Relaxed structures: Hf3TiC4

In Hf3TiC4, one Ti atom in 4 was replaced by Mn or Zr. All runs used one cell of 32 atoms, in which the atoms and the lattice relaxed.

Hf3TiC4 (Cmmm), relaxed in PBEsol (Quantum ESPRESSO):
{"group": "Cmmm", "cell": {"a": 6.415, "b": 9.077, "c": 3.214}, "sites": [["C", "4g", 0.2421, 0, 0], ["C", "4j", 0, 0.2461, 0.5], ["Hf", "2c", 0, 0.5, 0.5], ["Hf", "4e", 0.25, 0.25, 0], ["Ti", "2d", 0, 0, 0.5]]}

Mn substituting for Ti in Hf3TiC4 (Cmmm), 1 in 4, spin-polarized, relaxed in PBEsol (Quantum ESPRESSO):
{"group": "Fmmm", "cell": {"a": 6.418, "b": 12.8, "c": 18.104}, "sites": [["C", "8i", 0, 0, 0.1219], ["C", "8i", 0, 0, 0.3772], ["C", "16k", 0.25, 0.129, 0.25], ["C", "16m", 0, 0.2499, 0.1267], ["C", "16o", 0.2476, 0.1201, 0], ["Hf", "8h", 0, 0.2496, 0.5], ["Hf", "8i", 0, 0, 0.2495], ["Hf", "32p", 0.2495, 0.1247, 0.1247], ["Mn", "4a", 0, 0, 0], ["Ti", "4b", 0, 0, 0.5], ["Ti", "8c", 0, 0.25, 0.25]]}

Zr substituting for Ti in Hf3TiC4 (Cmmm), 1 in 4, relaxed in PBEsol (Quantum ESPRESSO):
{"group": "Fmmm", "cell": {"a": 6.455, "b": 12.897, "c": 18.246}, "sites": [["C", "8i", 0, 0, 0.1262], ["C", "8i", 0, 0, 0.3767], ["C", "16k", 0.25, 0.129, 0.25], ["C", "16m", 0, 0.2499, 0.1274], ["C", "16o", 0.2443, 0.1237, 0.5], ["Hf", "8h", 0, 0.25, 0], ["Hf", "8i", 0, 0, 0.2505], ["Hf", "32p", 0.2491, 0.1256, 0.3742], ["Ti", "4b", 0, 0, 0.5], ["Ti", "8c", 0, 0.25, 0.25], ["Zr", "4a", 0, 0, 0]]}
